Relaxed structures: MgZn3O4

In MgZn3O4, a fraction x of the Zn atoms was replaced by Cd. Every composition used one cell of 8 atoms with 3 of these sites, and the atoms and the lattice relaxed.

MgZn3O4 (Amm2), relaxed in SCAN (VASP):
{"group": "Amm2", "cell": {"a": 3.26, "b": 7.778, "c": 7.742}, "sites": [["Mg", "2a", 0, 0, 0.3193], ["O", "2b", 0.5, 0, 0.1852], ["O", "2b", 0.5, 0, 0.816], ["O", "4d", 0, 0.1829, 0.4975], ["Zn", "2a", 0, 0, 0.681], ["Zn", "4e", 0.5, 0.181, 0.0018]]}

MgZn2CdO4 (Pm), relaxed in r2SCAN (VASP):
{"group": "Pm", "cell": {"a": 5.656, "b": 3.322, "c": 5.75, "beta": 93.06}, "sites": [["Cd", "1b", 0.1829, 0.5, 0.82], ["Mg", "1a", 0.3263, 0, 0.3159], ["O", "1a", 0.3368, 0, 0.6524], ["O", "1a", 0.6849, 0, 0.3157], ["O", "1b", 0.1766, 0.5, 0.2039], ["O", "1b", 0.7888, 0.5, 0.8305], ["Zn", "1a", 0.6854, 0, 0.6748], ["Zn", "1b", 0.8183, 0.5, 0.1868]]}

MgZn2CdO4 (Pm), relaxed in SCAN (VASP):
{"group": "Pm", "cell": {"a": 5.632, "b": 3.316, "c": 5.742, "beta": 93.18}, "sites": [["Cd", "1b", 0.184, 0.5, 0.8196], ["Mg", "1a", 0.326, 0, 0.315], ["O", "1a", 0.3364, 0, 0.6513], ["O", "1a", 0.6853, 0, 0.3166], ["O", "1b", 0.1765, 0.5, 0.2028], ["O", "1b", 0.7887, 0.5, 0.8314], ["Zn", "1a", 0.6858, 0, 0.6754], ["Zn", "1b", 0.8173, 0.5, 0.1878]]}

MgZnCd2O4 (Amm2), relaxed in r2SCAN (VASP):
{"group": "Amm2", "cell": {"a": 3.398, "b": 8.724, "c": 7.911}, "sites": [["Cd", "4e", 0.5, 0.1848, 0.0015], ["Mg", "2a", 0, 0, 0.324], ["O", "2b", 0.5, 0, 0.1975], ["O", "2b", 0.5, 0, 0.8027], ["O", "4d", 0, 0.1622, 0.4977], ["Zn", "2a", 0, 0, 0.6774]]}

MgZnCd2O4 (Amm2), relaxed in PBEsol (VASP):
{"group": "Amm2", "cell": {"a": 3.393, "b": 8.697, "c": 7.912}, "sites": [["Cd", "4e", 0.5, 0.1846, 0.0014], ["Mg", "2a", 0, 0, 0.3232], ["O", "2b", 0.5, 0, 0.1959], ["O", "2b", 0.5, 0, 0.8034], ["O", "4d", 0, 0.1627, 0.4985], ["Zn", "2a", 0, 0, 0.6777]]}

MgZnCd2O4 (Amm2), relaxed in SCAN (VASP):
{"group": "Amm2", "cell": {"a": 3.384, "b": 8.71, "c": 7.897}, "sites": [["Cd", "4e", 0.5, 0.1845, 0.002], ["Mg", "2a", 0, 0, 0.3241], ["O", "2b", 0.5, 0, 0.1976], ["O", "2b", 0.5, 0, 0.8028], ["O", "4d", 0, 0.1622, 0.4976], ["Zn", "2a", 0, 0, 0.6763]]}

MgCd3O4 (Amm2), relaxed in r2SCAN (VASP):
{"group": "Amm2", "cell": {"a": 3.513, "b": 8.686, "c": 8.318}, "sites": [["Cd", "2a", 0, 0, 0.6787], ["Cd", "4e", 0.5, 0.1855, 0.0107], ["Mg", "2a", 0, 0, 0.3182], ["O", "2b", 0.5, 0, 0.2005], ["O", "2b", 0.5, 0, 0.8269], ["O", "4d", 0, 0.1706, 0.4771]]}

MgCd3O4 (Amm2), relaxed in SCAN (VASP):
{"group": "Amm2", "cell": {"a": 3.515, "b": 8.65, "c": 8.282}, "sites": [["Cd", "2a", 0, 0, 0.679], ["Cd", "4e", 0.5, 0.1859, 0.0108], ["Mg", "2a", 0, 0, 0.3179], ["O", "2b", 0.5, 0, 0.2009], ["O", "2b", 0.5, 0, 0.8265], ["O", "4d", 0, 0.171, 0.4771]]}
